Relaxed structures: VO

In VO, a fraction x of the O atoms was replaced by N. Every composition used one cell of 8 atoms with 4 of these sites, and the atoms and the lattice relaxed.

V2ON (P4/mmm), relaxed in LDA (VASP):
{"group": "P4/mmm", "cell": {"a": 2.881, "c": 4.057}, "sites": [["N", "1b", 0, 0, 0.5], ["O", "1c", 0.5, 0.5, 0], ["V", "1a", 0, 0, 0], ["V", "1d", 0.5, 0.5, 0.5]]}
